Relaxed structures: BaFCl

The amount of O in BaFCl was varied, by putting it in place of one F atom in cells of 24 and 12 atoms. In each cell the atoms and the lattice relaxed.

O substituting for F in BaFCl (P4/nmm), 12.5% O, spin-polarized, relaxed in r2SCAN (VASP):
{"group": "I-4m2", "cell": {"a": 8.858, "c": 14.353}, "sites": [["Ba", "8i", 0, 0.2484, 0.6029], ["Ba", "8i", 0, 0.2545, 0.1002], ["Cl", "8i", 0, 0.2472, 0.8268], ["Cl", "8i", 0, 0.2501, 0.3244], ["F", "2b", 0, 0, 0.5], ["F", "4f", 0, 0.5, 0.5022], ["F", "8g", 0.2469, 0.2469, 0.5], ["O", "2a", 0, 0, 0]]}

O substituting for F in BaFCl (P4/nmm), 12.5% O, spin-polarized, relaxed in PBE (GPAW):
{"group": "I-4m2", "cell": {"a": 8.932, "c": 14.525}, "sites": [["Ba", "8i", 0, 0.2478, 0.6035], ["Ba", "8i", 0, 0.2541, 0.1], ["Cl", "8i", 0, 0.2472, 0.8256], ["Cl", "8i", 0, 0.2499, 0.3228], ["F", "2b", 0, 0, 0.5], ["F", "4f", 0, 0.5, 0.5026], ["F", "8g", 0.2464, 0.2464, 0.5], ["O", "2a", 0, 0, 0]]}

O substituting for F in BaFCl (P4/nmm), 25% O, spin-polarized, relaxed in r2SCAN (VASP):
{"group": "I-42m", "cell": {"a": 6.309, "c": 14.23}, "sites": [["Ba", "8i", 0.2468, 0.2468, 0.601], ["Cl", "8i", 0.2448, 0.2448, 0.8266], ["F", "2b", 0, 0, 0.5], ["F", "4c", 0, 0.5, 0], ["O", "2a", 0, 0, 0]]}

O substituting for F in BaFCl (P4/nmm), 25% O, spin-polarized, relaxed in PBE (GPAW):
{"group": "I-42m", "cell": {"a": 6.374, "c": 14.364}, "sites": [["Ba", "8i", 0.248, 0.248, 0.6006], ["Cl", "8i", 0.2434, 0.2434, 0.8254], ["F", "2b", 0, 0, 0.5], ["F", "4c", 0, 0.5, 0], ["O", "2a", 0, 0, 0]]}
